Crystal record: AlMoSiN (P63mc)

This crystal was modelled from AlTiSiN (P63mc; itself made from Ti2AlN by substitution) by replacing Ti by Mo.

How was it computed?
We optimised the atoms and lattice with plane-wave r2SCAN in our DFT code, keeping the symmetry. For comparison we relaxed it with PBEsol (our DFT code).

Computing times, on virtual CPUs of a shared AMD EPYC server
Method | k-points | One run
r2SCAN (our DFT code) | 14×14×3 | 41 s on 1 CPU
PBEsol (our DFT code) | 14×14×3 | 16 s on 1 CPU
MS2 (GPAW) | 14×14×3 | not given
SCAN+rVV10 (VASP) | 14×14×3 | not given
HSE06 (our DFT code) | 11×11×3 | 42 s on 4 CPUs
HISS (our DFT code) | 11×11×3 | 39 s on 4 CPUs
PBEsol+DMFT (w2dynamics) | 20×20×4 | not given
One run is the wall time to compute the 8-atom cell from scratch, at fixed geometry with those k-points, plus any analysis of its bands, orbitals and charges, which differs between methods. DMFT's k-points and times are for primitive cells, which can have fewer atoms, and one run covers its bands and all the iterations of its loop.

The resistivity is only the part that phonons cause in a perfect, ordered crystal, by the Boltzmann equation with harmonic phonons and no thermal expansion. In tests, half of 74 compounds measured 1.1 to 2 times r2SCAN's value, or 1.2 to 2.1 times PBEsol's, in part from their defects. A quarter measured more, carbides often several times as much, and a few about a third less than was computed. With a mean free path under about 3 nm a real metal's resistivity begins to saturate. That is left out, and may be why PBEsol puts titanium's and vanadium's about 25% high. Vanadium's is 60% high in r2SCAN, which makes its coupling too strong. The mean over directions is the inverse of the mean conductivity, and is near a polycrystal's value.

Where are the atoms?
data_AlMoSiN
_symmetry_space_group_name_H-M 'P63mc'
_symmetry_Int_Tables_number 186
_cell_length_a 2.803
_cell_length_b 2.803
_cell_length_c 14.065
_cell_angle_alpha 90
_cell_angle_beta 90
_cell_angle_gamma 120
loop_
_atom_site_label
_atom_site_fract_x
_atom_site_fract_y
_atom_site_fract_z
N1 0 0 0.0204
Al1 0.6667 0.3333 0.2414
Si1 0.3333 0.6667 0.0906
Mo1 0.3333 0.6667 0.3976

What does the calculation predict?
Property | Method and value
Formation energy (eV/atom) | r2SCAN gives −0.025, PBEsol gives −0.106
Volume per atom (Å³) | r2SCAN gives 11.96, PBEsol gives 11.89
Resistivity from phonons at 300 K (mean over directions), in μΩ cm | r2SCAN gives 54.0, PBEsol gives 33.0
Bulk modulus (GPa) | PBEsol gives 192

It has no band gap in r2SCAN, and the states at the Fermi level are mainly Mo d. It has none in HSE06 or HISS either. Dynamical mean-field theory (PBEsol+DMFT in w2dynamics; U = 3.7 eV and J = 0.53 eV on Mo d; a static U of 6 eV on N p) describes the paramagnet at 600 K. Such results depend on U and J, and some true Mott insulators stay metals. The paramagnet is a Fermi liquid. It has a mass enhancement of 1.1 and no large unscreened d moment.

What is known of its stability?
At 0 K, r2SCAN finds no imaginary vibration in a supercell of 400 atoms, though the machine-learned potential MACE-MPA-0 finds a vibration that is very soft or unstable.